Relaxed structures: Cu2ZnGeSe4

In Cu2ZnGeSe4, one Cu atom in 8 was replaced by Mg, Mn or Pb. All runs used one cell of 32 atoms, in which the atoms and the lattice relaxed.

Mg substituting for Cu in Cu2ZnGeSe4 (I-42m), 1 in 8, relaxed in PBEsol (VASP):
{"group": "I-4", "cell": {"a": 7.946, "c": 22.313}, "sites": [["Cu", "2a", 0, 0, 0], ["Cu", "2b", 0, 0, 0.5], ["Cu", "2c", 0, 0.5, 0.25], ["Cu", "4e", 0, 0, 0.2471], ["Cu", "4f", 0, 0.5, 0.5012], ["Ge", "8g", 0.2435, 0.2508, 0.123], ["Mg", "2d", 0, 0.5, 0.75], ["Se", "8g", 0.0005, 0.2354, 0.6857], ["Se", "8g", 0.0007, 0.7482, 0.1904], ["Se", "8g", 0.0008, 0.7509, 0.9411], ["Se", "8g", 0.002, 0.7486, 0.4423], ["Zn", "8g", 0.2441, 0.7483, 0.1225]]}

Mn substituting for Cu in Cu2ZnGeSe4 (I-42m), 1 in 8, spin-polarized, relaxed in PBEsol (VASP):
{"group": "I-4", "cell": {"a": 7.918, "c": 22.265}, "sites": [["Cu", "2a", 0, 0, 0], ["Cu", "2b", 0, 0, 0.5], ["Cu", "2c", 0, 0.5, 0.25], ["Cu", "4e", 0, 0, 0.2477], ["Cu", "4f", 0, 0.5, 0.5004], ["Ge", "8g", 0.2463, 0.2507, 0.1238], ["Mn", "2d", 0, 0.5, 0.75], ["Se", "8g", 0, 0.7572, 0.6885], ["Se", "8g", 0.0008, 0.2515, 0.1904], ["Se", "8g", 0.0012, 0.7495, 0.4414], ["Se", "8g", 0.0016, 0.7503, 0.9409], ["Zn", "8g", 0.2452, 0.75, 0.1233]]}

Pb substituting for Cu in Cu2ZnGeSe4 (I-42m), 1 in 8, relaxed in PBEsol (VASP):
{"group": "I-4", "cell": {"a": 7.992, "c": 22.629}, "sites": [["Cu", "2a", 0, 0, 0], ["Cu", "2b", 0, 0, 0.5], ["Cu", "2c", 0, 0.5, 0.25], ["Cu", "4e", 0, 0, 0.2449], ["Cu", "4f", 0, 0.5, 0.5056], ["Ge", "8g", 0.2403, 0.2565, 0.1207], ["Pb", "2d", 0, 0.5, 0.75], ["Se", "8g", 0.0005, 0.7465, 0.1898], ["Se", "8g", 0.001, 0.2104, 0.6772], ["Se", "8g", 0.0013, 0.7435, 0.4459], ["Se", "8g", 0.0023, 0.7539, 0.9404], ["Zn", "8g", 0.2385, 0.7453, 0.1199]]}
